Crystal record: In3GaP2Sb2 (Fmm2)

In3GaP2Sb2 was derived from Ga2AsSb (P-4m2; itself made from GaSb by substitution) by replacing As by P, then replacing 75% of the Ga by In in an ordered pattern.

How was it computed?
We optimised the atoms and lattice with plane-wave PBEsol in VASP, keeping the symmetry. We then ran r2SCAN+D3(BJ) (VASP) on the result. For comparison we relaxed it with the machine-learned potential SevenNet-l3i5.

Computing times, on virtual CPUs of a shared server
Method | k-points | One run
PBEsol (VASP) | 5×5×5 | 2.9 min on 1 CPU
r2SCAN+D3(BJ) (VASP) | 5×5×5 | 8.3 min on 1 CPU
SevenNet-l3i5 | n/a | under 1 s on 1 CPU
One run is the wall time to compute the 8-atom cell from scratch, at fixed geometry with those k-points, plus any analysis of its bands, orbitals and charges, which differs between methods.

The formation energy's elemental references include orthorhombic P.

Where are the atoms?
The crystal is orthorhombic (Fmm2). Its primitive cell in fractional coordinates:
a, b, c = 6.083, 6.083, 7.458 Å; α, β, γ = 113.82°, 113.82°, 90.56°
In 0.1384 0.1384 0.7767
In 0.6384 0.6384 0.7767
In 0.3654 0.8654 0.2308
Ga 0.8602 0.3602 0.2203
P 0.9921 0.4921 0.0085
P 0.5164 0.0164 0.0085
Sb 0.2308 0.2584 0.4892
Sb 0.7584 0.7308 0.4892

In has 2 P at 2.59 to 2.62 and 2 Sb at 2.77 Å; Ga has 2 P at 2.41 and 2 Sb at 2.62 Å.

What does the calculation predict?
Band gap (eV): PBEsol gives 0.00, r2SCAN+D3(BJ) gives 0.13
Formation energy (eV/atom): PBEsol gives −0.110, SevenNet-l3i5 gives −0.186
Volume per atom (Å³): PBEsol gives 28.25, SevenNet-l3i5 gives 29.60
Bulk modulus (GPa): SevenNet-l3i5 gives 47

It has no band gap in PBEsol.

What is known of its stability?
At 0 K, SevenNet-l3i5 finds no imaginary vibration in a supercell of 64 atoms. Its PBEsol energy of mixing from Ga2PSb and In2PSb in the P-4m2 structure is +6 meV/atom.